FeCo2Ni (P2/m)

The starting structure is that of Fe (Fm-3m), with 1/2 of the Fe replaced by Co and 1/4 of the Fe replaced by Ni in one ordered arrangement.

Method
VASP relaxed the cell in PBEsol, with PBE PAW potentials (Fe, Co, Ni), a 500 eV cutoff, Gaussian smearing of 0.1 eV. That geometry also served for SCAN (VASP). A copy was also relaxed with the machine-learned potential PET-OMat-S.

Computing times, on virtual CPUs of a shared server
Method | k-points | One run
PBEsol (VASP) | 10×15×10 | 2.9 min on 4 CPUs
SCAN (VASP) | 10×15×10 | 14 min on 4 CPUs
PET-OMat-S | n/a | under 1 s on 1 CPU
One run is the wall time to compute the 4-atom cell from scratch, at fixed geometry with those k-points, plus any analysis of its bands, orbitals and charges, which differs between methods.

The plasma energy is the unscreened one, from the bands' slopes on the Fermi surface, which was sampled on a fine grid of its own, and not on the k-mesh. It is not the plasmon's energy, which is shifted by transitions between bands. Among metals that have been measured, Drude fits to optical data mostly come within 10% of such values for simple and noble metals. They are up to about 40% lower for transition metals and their compounds, and lower still for strongly correlated ones. The mean over directions is a root mean square. The spins were started parallel, and another order may lie lower.

Structure
The crystal is monoclinic (P2/m). Its primitive cell in fractional coordinates:
a, b, c = 4.271, 2.466, 4.258 Å; α, β, γ = 90°, 109.28°, 90°
Fe 0 0.5 0.5
Co 0 0 0
Co 0.5 0.5 0
Ni 0.5 0 0.5

Properties
Method | Formation energy (eV/atom) | Spin moment per atom (μB) | Volume per atom (Å³) | Drude plasma energy (mean over directions), in eV
PBEsol | −0.004 | 1.59 | 10.58 | 6.05
PET-OMat-S | −0.012 | n/a | 11.02 | n/a
SCAN | n/a | 1.74 | n/a | n/a

It has no band gap in PBEsol. PBEsol in the program GPAW has no result, as it didn't converge within the allowed steps.

Stability
At 0 K, PET-OMat-S finds no imaginary vibration in a supercell of 64 atoms.